Relaxed structures: W3MoS8

Biaxial strain was applied to W3MoS8 in the (010) plane. Positive strain is tensile. Indices refer to the conventional cell of the ordered crystal (Imm2). On the hexagonal axes of the simpler crystal in which Mo and W aren't told apart, (010) is of the type {0001}. The atoms and the rest of the lattice relaxed, so that the only stress is the imposed one.

W3MoS8 (Imm2), -1.6% biaxial strain in the (010) plane, relaxed in PBE+D3(BJ) (VASP):
{"group": "Imm2", "cell": {"a": 3.102, "b": 24.354, "c": 5.374}, "sites": [["Mo", "2a", 0, 0, 0.3323], ["S", "4d", 0, 0.0652, 0.6662], ["S", "4d", 0, 0.1846, 0.3335], ["S", "4d", 0, 0.3154, 0.3336], ["S", "4d", 0, 0.4348, 0.6667], ["W", "2b", 0, 0.5, 0.334], ["W", "4d", 0, 0.25, 0.6669]]}

W3MoS8 (Imm2), -0.8% biaxial strain in the (010) plane, relaxed in PBE+D3(BJ) (VASP):
{"group": "Imm2", "cell": {"a": 3.127, "b": 24.29, "c": 5.417}, "sites": [["Mo", "2a", 0, 0, 0.3324], ["S", "4d", 0, 0.065, 0.6664], ["S", "4d", 0, 0.1848, 0.3334], ["S", "4d", 0, 0.3152, 0.3335], ["S", "4d", 0, 0.435, 0.6667], ["W", "2b", 0, 0.5, 0.3341], ["W", "4d", 0, 0.25, 0.6668]]}

W3MoS8 (Imm2), +0.8% biaxial strain in the (010) plane, relaxed in PBE+D3(BJ) (VASP):
{"group": "Imm2", "cell": {"a": 3.178, "b": 24.163, "c": 5.505}, "sites": [["Mo", "2a", 0, 0, 0.6677], ["S", "4d", 0, 0.0646, 0.3333], ["S", "4d", 0, 0.1852, 0.6667], ["S", "4d", 0, 0.3148, 0.6666], ["S", "4d", 0, 0.4354, 0.3335], ["W", "2b", 0, 0.5, 0.6657], ["W", "4d", 0, 0.25, 0.3333]]}

W3MoS8 (Imm2), +1.6% biaxial strain in the (010) plane, relaxed in PBE+D3(BJ) (VASP):
{"group": "Imm2", "cell": {"a": 3.203, "b": 24.099, "c": 5.548}, "sites": [["Mo", "2a", 0, 0, 0.6678], ["S", "4d", 0, 0.0644, 0.3332], ["S", "4d", 0, 0.1854, 0.6666], ["S", "4d", 0, 0.3146, 0.6665], ["S", "4d", 0, 0.4356, 0.3337], ["W", "2b", 0, 0.5, 0.6656], ["W", "4d", 0, 0.25, 0.3333]]}

W3MoS8 (Imm2), +1.6% biaxial strain in the (010) plane, other dimensions held, relaxed in PBE+D3(BJ) (VASP):
{"group": "Imm2", "cell": {"a": 3.203, "b": 24.225, "c": 5.548}, "sites": [["Mo", "2a", 0, 0, 0.6678], ["S", "4d", 0, 0.0641, 0.3332], ["S", "4d", 0, 0.1857, 0.6666], ["S", "4d", 0, 0.3143, 0.6665], ["S", "4d", 0, 0.4359, 0.3337], ["W", "2b", 0, 0.5, 0.6657], ["W", "4d", 0, 0.25, 0.3332]]}
